Relaxed structures: LaRu2P2

Films of LaRu2P2 with (101) faces were cut to different thicknesses. Each has the bulk's composition, and bare surfaces. Indices refer to the conventional cell of the ordered crystal (I4/mmm). The in-plane lattice was held at the bulk's, and all atoms relaxed.

The (101) surface of LaRu2P2 (I4/mmm), 7.6 Å film, relaxed in PBE (VASP):
10
Lattice="4.0449 0 0 -2.0225 5.7999 0 0 0 19.4986" pbc="T T F"
P 2.022 1.19 6.516
Ru 0 2.051 7.095
La 2.022 4.462 7.659
Ru 2.022 1.248 8.875
P 0 2.291 9.36
P 0 5.077 10.139
Ru 0 0.32 10.623
La 2.022 2.906 11.839
Ru 0 5.317 12.404
P 0 0.378 12.983

The (101) surface of LaRu2P2 (I4/mmm), 11.4 Å film, relaxed in PBE (VASP):
15
Lattice="4.0449 0 0 -2.0225 5.7999 0 0 0 23.2896" pbc="T T F"
P 2.022 0.565 6.524
Ru 0 1.604 6.933
La 2.022 4.439 7.801
Ru 2.022 1.129 8.816
P 0 2.213 9.13
P 0 5.15 10.287
Ru 0 0.455 10.703
La 2.022 2.979 11.645
Ru 0 5.503 12.586
P 0 0.807 13.002
P 0 3.744 14.16
Ru 2.022 4.828 14.473
La 2.022 1.518 15.489
Ru 0 4.353 16.357
P 2.022 5.392 16.766
